Relaxed structures: LaIr2Ge2

Films of LaIr2Ge2 with (100) faces were cut to different thicknesses. Each has the bulk's composition, and bare surfaces. The in-plane lattice was held at the bulk's, and all atoms relaxed.

The (100) surface of LaIr2Ge2 (P4/nmm), 4.3 Å film, relaxed in r2SCAN:
10
Lattice="4.2891 0 0 0 10.167 0 0 0 15.1284" pbc="T T F"
Ge 0 1.238 6.308
Ge 2.145 5.023 6.4
Ir 0 3.724 6.624
Ir 2.145 0.159 6.72
La 0 7.646 6.702
La 2.145 2.521 8.427
Ir 0 10.008 8.408
Ir 2.145 6.443 8.504
Ge 0 5.144 8.729
Ge 2.145 8.929 8.82

The (100) surface of LaIr2Ge2 (P4/nmm), 4.3 Å film, relaxed in PBEsol:
10
Lattice="4.2569 0 0 0 10.1283 0 0 0 15.1284" pbc="T T F"
Ge 0 1.167 6.236
Ge 2.128 4.891 6.482
Ir 2.128 0.069 6.663
Ir 0 3.62 6.723
La 0 7.847 6.684
La 2.128 2.281 8.444
Ir 2.128 6.508 8.406
Ir 0 10.059 8.466
Ge 0 5.238 8.647
Ge 2.128 8.961 8.892

The (100) surface of LaIr2Ge2 (P4/nmm), 6.4 Å film, relaxed in r2SCAN:
15
Lattice="4.2891 0 0 0 10.167 0 0 0 17.2568" pbc="T T F"
Ge 0 1.213 6.342
Ge 2.145 5.036 6.414
Ir 0 3.758 6.543
La 0 7.733 6.586
Ir 2.145 0.118 6.744
La 2.145 2.567 8.628
Ge 0 5.065 8.628
Ir 2.145 6.376 8.628
Ge 2.145 8.811 8.628
Ir 0 10.065 8.628
Ir 2.145 0.118 10.513
Ir 0 3.758 10.713
La 0 7.733 10.671
Ge 2.145 5.036 10.843
Ge 0 1.213 10.915

The (100) surface of LaIr2Ge2 (P4/nmm), 6.4 Å film, relaxed in PBEsol:
15
Lattice="4.2569 0 0 0 10.1283 0 0 0 17.2568" pbc="T T F"
Ge 0 1.219 6.349
Ge 2.128 5.016 6.421
Ir 0 3.735 6.555
La 0 7.723 6.61
Ir 2.128 0.105 6.75
La 2.128 2.558 8.628
Ge 0 5.047 8.628
Ir 2.128 6.346 8.628
Ge 2.128 8.762 8.628
Ir 0 10.033 8.628
Ir 2.128 0.105 10.507
La 0 7.723 10.646
Ir 0 3.735 10.702
Ge 2.128 5.016 10.836
Ge 0 1.219 10.908

The (100) surface of LaIr2Ge2 (P4/nmm), 8.5 Å film, relaxed in r2SCAN:
20
Lattice="4.2891 0 0 0 10.167 0 0 0 19.3852" pbc="T T F"
Ge 2.145 5.017 6.331
Ge 0 1.166 6.365
Ir 0 3.73 6.423
La 0 7.722 6.644
Ir 2.145 0.072 6.815
La 2.145 2.579 8.46
Ir 2.145 6.314 8.533
Ge 0 5.012 8.578
Ge 2.145 8.78 8.746
Ir 0 10.08 8.674
Ge 0 1.387 10.639
Ir 2.145 0.087 10.711
Ge 2.145 5.155 10.807
Ir 0 3.854 10.852
La 0 7.588 10.925
Ir 0 10.095 12.571
La 2.145 2.445 12.741
Ir 2.145 6.437 12.962
Ge 2.145 9.001 13.02
Ge 0 5.15 13.055

The (100) surface of LaIr2Ge2 (P4/nmm), 8.5 Å film, relaxed in PBEsol:
20
Lattice="4.2569 0 0 0 10.1283 0 0 0 19.3852" pbc="T T F"
Ge 2.128 4.991 6.341
Ge 0 1.165 6.387
Ir 0 3.7 6.442
La 0 7.69 6.687
Ir 2.128 0.048 6.836
La 2.128 2.566 8.463
Ir 2.128 6.284 8.537
Ge 0 4.985 8.586
Ir 0 10.036 8.68
Ge 2.128 8.724 8.769
Ge 0 1.405 10.616
Ir 2.128 0.092 10.705
Ir 0 3.845 10.848
Ge 2.128 5.144 10.799
La 0 7.563 10.922
Ir 0 10.08 12.549
La 2.128 2.439 12.698
Ir 2.128 6.428 12.943
Ge 0 5.138 13.044
Ge 2.128 8.963 12.998
